Relaxed structures: La2InGe2

In La2InGe2, a fraction x of the La atoms was replaced by Ce. Every composition used one cell of 10 atoms with 4 of these sites, and the atoms and the lattice relaxed.

La2InGe2 (P4/mbm), relaxed in PBEsol (our DFT code):
{"group": "P4/mbm", "cell": {"a": 7.593, "c": 4.4}, "sites": [["Ge", "4h", 0.1172, 0.3828, 0.5], ["In", "2b", 0, 0, 0.5], ["La", "4g", 0.1799, 0.6799, 0]]}

La2InGe2 (P4/mbm), relaxed in r2SCAN (our DFT code):
{"group": "P4/mbm", "cell": {"a": 7.74, "c": 4.435}, "sites": [["Ge", "4h", 0.1148, 0.3852, 0.5], ["In", "2b", 0, 0, 0.5], ["La", "4g", 0.181, 0.681, 0]]}

La2InGe2 (P4/mbm), relaxed in HSE06 (our DFT code):
{"group": "P4/mbm", "cell": {"a": 7.702, "c": 4.436}, "sites": [["Ge", "4h", 0.1157, 0.3843, 0.5], ["In", "2b", 0, 0, 0.5], ["La", "4g", 0.1803, 0.6803, 0]]}

LaCeInGe2 (Cmmm), spin-polarized, relaxed in HSE06 (our DFT code) (doubtful):
{"group": "Cmmm", "cell": {"a": 10.781, "b": 10.887, "c": 4.409}, "sites": [["Ce", "4g", 0.1799, 0.5, 0], ["Ge", "4h", 0.1172, 0, 0.5], ["Ge", "4j", 0, 0.3849, 0.5], ["In", "4f", 0.25, 0.25, 0.5], ["La", "4i", 0, 0.1809, 0]]}

LaCe3In2Ge4 (Amm2), spin-polarized, relaxed in r2SCAN (VASP) (doubtful):
{"group": "Amm2", "cell": {"a": 4.382, "b": 10.729, "c": 10.789}, "sites": [["Ce", "2a", 0, 0, 0.1822], ["Ce", "4d", 0, 0.181, 0.5], ["Ge", "2b", 0.5, 0, 0.3819], ["Ge", "2b", 0.5, 0, 0.613], ["Ge", "4e", 0.5, 0.1172, 0.0028], ["In", "4e", 0.5, 0.2472, 0.249], ["La", "2a", 0, 0, 0.8193]]}

Ce2InGe2 (P4/mbm), spin-polarized, relaxed in PBEsol (our DFT code):
{"group": "P4/mbm", "cell": {"a": 7.329, "c": 4.33}, "sites": [["Ce", "4g", 0.1785, 0.6785, 0], ["Ge", "4h", 0.1214, 0.3786, 0.5], ["In", "2b", 0, 0, 0.5]]}

Ce2InGe2 (P4/mbm), spin-polarized, relaxed in r2SCAN (VASP) (doubtful):
{"group": "P4/mbm", "cell": {"a": 7.562, "c": 4.365}, "sites": [["Ce", "4g", 0.1813, 0.6813, 0], ["Ge", "4h", 0.1169, 0.3831, 0.5], ["In", "2b", 0, 0, 0.5]]}
